Relaxed structures: Au4Ag2Cd3

In Au4Ag2Cd3, a fraction x of the Cd atoms was replaced by Sn. Every composition used one cell of 9 atoms with 3 of these sites, and the atoms and the lattice relaxed.

Au4Ag2Cd3 (C2/m), relaxed in BEEF-vdW (VASP):
{"group": "C2/m", "cell": {"a": 9.838, "b": 3.094, "c": 12.172, "beta": 103.04}, "sites": [["Ag", "4i", 0.1133, 0.5, 0.2216], ["Au", "4i", 0.1242, 0, 0.4376], ["Au", "4i", 0.1931, 0.5, 0.8922], ["Cd", "2a", 0, 0, 0], ["Cd", "4i", 0.1268, 0.5, 0.6532]]}

Au4Ag2Cd2Sn (C2/m), relaxed in PBEsol (our DFT code):
{"group": "C2/m", "cell": {"a": 9.391, "b": 3.076, "c": 11.816, "beta": 101.65}, "sites": [["Ag", "4i", 0.1213, 0.5, 0.2296], ["Au", "4i", 0.126, 0, 0.4406], ["Au", "4i", 0.1943, 0.5, 0.8902], ["Cd", "4i", 0.1217, 0.5, 0.6527], ["Sn", "2a", 0, 0, 0]]}

Au4Ag2Cd2Sn (C2/m), relaxed in BEEF-vdW (VASP):
{"group": "C2/m", "cell": {"a": 9.708, "b": 3.197, "c": 12.209, "beta": 101.71}, "sites": [["Ag", "4i", 0.1207, 0.5, 0.229], ["Au", "4i", 0.126, 0, 0.44], ["Au", "4i", 0.1939, 0.5, 0.889], ["Cd", "4i", 0.1211, 0.5, 0.6519], ["Sn", "2a", 0, 0, 0]]}

Au4Ag2Cd2Sn (C2/m), relaxed in HSE06 (our DFT code):
{"group": "C2/m", "cell": {"a": 9.437, "b": 3.172, "c": 11.923, "beta": 101.54}, "sites": [["Ag", "4i", 0.1236, 0.5, 0.2291], ["Au", "4i", 0.1265, 0, 0.4415], ["Au", "4i", 0.1926, 0.5, 0.8913], ["Cd", "4i", 0.1201, 0.5, 0.652], ["Sn", "2a", 0, 0, 0]]}

Au4Ag2CdSn2 (Cm), relaxed in PBEsol (our DFT code):
{"group": "Cm", "cell": {"a": 9.305, "b": 3.288, "c": 11.478, "beta": 101.16}, "sites": [["Ag", "2a", 0.1275, 0.5, 0.2289], ["Ag", "2a", 0.3776, 0, 0.7782], ["Au", "2a", 0.1283, 0, 0.4373], ["Au", "2a", 0.1904, 0.5, 0.8917], ["Au", "2a", 0.3047, 0, 0.1047], ["Au", "2a", 0.3722, 0.5, 0.5598], ["Cd", "2a", 0.3839, 0, 0.3463], ["Sn", "2a", 0.1155, 0.5, 0.6491], ["Sn", "2a", 0.4998, 0.5, 0.004]]}

Au4Ag2CdSn2 (Cm), relaxed in BEEF-vdW (VASP):
{"group": "Cm", "cell": {"a": 9.651, "b": 3.377, "c": 11.941, "beta": 101.5}, "sites": [["Ag", "2a", 0.1257, 0.5, 0.2275], ["Ag", "2a", 0.379, 0, 0.7797], ["Au", "2a", 0.1279, 0, 0.4355], ["Au", "2a", 0.1897, 0.5, 0.8909], ["Au", "2a", 0.3057, 0, 0.1067], ["Au", "2a", 0.3724, 0.5, 0.5603], ["Cd", "2a", 0.3836, 0, 0.3473], ["Sn", "2a", 0.1167, 0.5, 0.6492], ["Sn", "2a", 0.4993, 0.5, 0.003]]}

Au4Ag2CdSn2 (Cm), relaxed in HSE06 (our DFT code):
{"group": "Cm", "cell": {"a": 9.354, "b": 3.36, "c": 11.617, "beta": 101.31}, "sites": [["Ag", "2a", 0.1284, 0.5, 0.2292], ["Ag", "2a", 0.3768, 0, 0.7789], ["Au", "2a", 0.1285, 0, 0.4397], ["Au", "2a", 0.1887, 0.5, 0.8899], ["Au", "2a", 0.3055, 0, 0.1028], ["Au", "2a", 0.3727, 0.5, 0.5605], ["Cd", "2a", 0.3842, 0, 0.3462], ["Sn", "2a", 0.0007, 0, 0.0051], ["Sn", "2a", 0.1144, 0.5, 0.6476]]}

Au4Ag2Sn3 (C2/m), unstable to distortion according to a learned potential, relaxed in r2SCAN (our DFT code):
{"group": "C2/m", "cell": {"a": 9.041, "b": 3.566, "c": 11.677, "beta": 102.19}, "sites": [["Ag", "4i", 0.1336, 0.5, 0.2158], ["Au", "4i", 0.1319, 0, 0.4329], ["Au", "4i", 0.1854, 0.5, 0.8947], ["Sn", "2a", 0, 0, 0], ["Sn", "4i", 0.1065, 0.5, 0.6533]]}

Au4Ag2Sn3 (C2/m), unstable to distortion according to a learned potential, relaxed in PBEsol (our DFT code):
{"group": "C2/m", "cell": {"a": 9.152, "b": 3.418, "c": 11.573, "beta": 102.09}, "sites": [["Ag", "4i", 0.1277, 0.5, 0.2181], ["Au", "4i", 0.1315, 0, 0.4349], ["Au", "4i", 0.1897, 0.5, 0.8953], ["Sn", "2a", 0, 0, 0], ["Sn", "4i", 0.1106, 0.5, 0.6542]]}

Au4Ag2Sn3 (C2/m), unstable to distortion according to a learned potential, relaxed in BEEF-vdW (VASP):
{"group": "C2/m", "cell": {"a": 9.469, "b": 3.512, "c": 12.077, "beta": 102.56}, "sites": [["Ag", "4i", 0.1284, 0.5, 0.2165], ["Au", "4i", 0.1329, 0, 0.4332], ["Au", "4i", 0.1872, 0.5, 0.8932], ["Sn", "2a", 0, 0, 0], ["Sn", "4i", 0.1088, 0.5, 0.6532]]}
